Relaxed structures: ScAl

In ScAl, every Sc atom was replaced by Ti, Mn or Dy. Each began in the structure of ScAl, and the atoms and the lattice relaxed within its symmetry.

TiAl (Pm-3m), held on the lattice of ScAl, relaxed in PBEsol:
{"group": "Pm-3m", "cell": {"a": 3.344}, "sites": [["Al", "1a", 0, 0, 0], ["Ti", "1b", 0.5, 0.5, 0.5]]}
